Orthorhombic In3BAs2Sb2 from first principles

This crystal was modelled from In3AlAs2Sb2 (Pmm2; itself made from InSb by substitution) by replacing Al by B.

Structure relaxed by PBEsol in the program VASP. Also run on that structure: the hybrid HSE06 (VASP). Relaxed separately: the machine-learned potential PET-MAD-S 1.6.

Computing times, on virtual CPUs of a shared Intel Xeon server
Method | k-points | One run
PBEsol (VASP) | 9×9×3 | 3.5 min on 1 CPU
HSE06 (VASP) | 10×10×4 | 77 min on 16 CPUs
PET-MAD-S 1.6 | n/a | under 1 s on 1 CPU
One run is the wall time to compute the 8-atom cell from scratch, at fixed geometry with those k-points, plus any analysis of its bands, orbitals and charges, which differs between methods. HSE06 (VASP) takes its exact exchange from every second k-point along each axis.

A machine-learned potential finds that this structure, once disturbed, distorts and gains at least 27 meV per atom. The hardness isn't simulated, but is estimated as 0.151 times the shear modulus, by Teter's empirical rule. In tests on known covalent crystals, that was typically within 20% of the measured hardness, and at times 50% off. It leaves out the hardening of real samples by alloying, dopants and other defects. HSE06 tends to make a metal's bands too wide and its moments too large, so a GGA is often nearer to measurement. The density of states is a broadened average over interpolated bands, and can be 20% or more from the value at the Fermi level itself.

The crystal is orthorhombic (Pmm2). Its primitive cell in fractional coordinates:
a, b, c = 4.19, 4.158, 12.359 Å; α, β, γ = 90°, 90°, 90°
B 0.5 0.5 0.2656
As 0.5 0 0.3477
As 0 0.5 0.6055
In 0 0 0.0228
In 0 0 0.4762
In 0.5 0.5 0.7313
Sb 0.5 0 0.8796
Sb 0 0.5 0.1715

At 0 K, PBEsol finds no imaginary vibration at the zone centre. In PBEsol it is unstable against its elements.

Property | PBEsol | HSE06 | PET-MAD-S 1.6
Formation energy (eV/atom) | 0.165 | n/a | 0.023
Volume per atom (Å³) | 26.91 | n/a | 27.08
Bulk modulus (GPa) | 57 | n/a | 57
Vickers hardness estimate (GPa) | 3.4 | n/a | 3.8
Density of states at E_F (states/eV per atom) | 0.14 | 0.08 | n/a
Shear modulus (GPa) | 22 | n/a | 25

It has no band gap in PBEsol. It has none in HSE06 either.